Relaxed structures: BeSe

Biaxial strain was applied to BeSe in the (001) plane. Positive strain is tensile. The atoms and the rest of the lattice relaxed, so that the only stress is the imposed one.

BeSe (F-43m), -0.75% biaxial strain in the (001) plane, relaxed in PBEsol (Quantum ESPRESSO):
{"group": "I-4m2", "cell": {"a": 3.596, "c": 5.155}, "sites": [["Be", "2a", 0, 0, 0], ["Se", "2d", 0, 0.5, 0.75]]}

BeSe (F-43m), -0.75% biaxial strain in the (001) plane, relaxed in rSCAN (VASP):
{"group": "I-4m2", "cell": {"a": 3.619, "c": 5.186}, "sites": [["Be", "2a", 0, 0, 0], ["Se", "2d", 0, 0.5, 0.75]]}

BeSe (F-43m), -1.5% biaxial strain in the (001) plane, relaxed in PBEsol (Quantum ESPRESSO):
{"group": "I-4m2", "cell": {"a": 3.568, "c": 5.186}, "sites": [["Be", "2a", 0, 0, 0], ["Se", "2d", 0, 0.5, 0.75]]}

BeSe (F-43m), -1.5% biaxial strain in the (001) plane, relaxed in rSCAN (VASP):
{"group": "I-4m2", "cell": {"a": 3.591, "c": 5.215}, "sites": [["Be", "2a", 0, 0, 0], ["Se", "2d", 0, 0.5, 0.75]]}

BeSe (F-43m), -2.25% biaxial strain in the (001) plane, relaxed in PBEsol (Quantum ESPRESSO):
{"group": "I-4m2", "cell": {"a": 3.541, "c": 5.217}, "sites": [["Be", "2a", 0, 0, 0], ["Se", "2d", 0, 0.5, 0.75]]}

BeSe (F-43m), -2.25% biaxial strain in the (001) plane, relaxed in rSCAN (VASP):
{"group": "I-4m2", "cell": {"a": 3.564, "c": 5.244}, "sites": [["Be", "2a", 0, 0, 0], ["Se", "2d", 0, 0.5, 0.75]]}

BeSe (F-43m), -2.25% biaxial strain in the (001) plane, other dimensions held, relaxed in PBEsol (Quantum ESPRESSO):
{"group": "I-4m2", "cell": {"a": 3.541, "c": 5.123}, "sites": [["Be", "2a", 0, 0, 0], ["Se", "2d", 0, 0.5, 0.75]]}

BeSe (F-43m), -2.25% biaxial strain in the (001) plane, other dimensions held, relaxed in rSCAN (VASP):
{"group": "I-4m2", "cell": {"a": 3.564, "c": 5.156}, "sites": [["Be", "2a", 0, 0, 0], ["Se", "2d", 0, 0.5, 0.75]]}
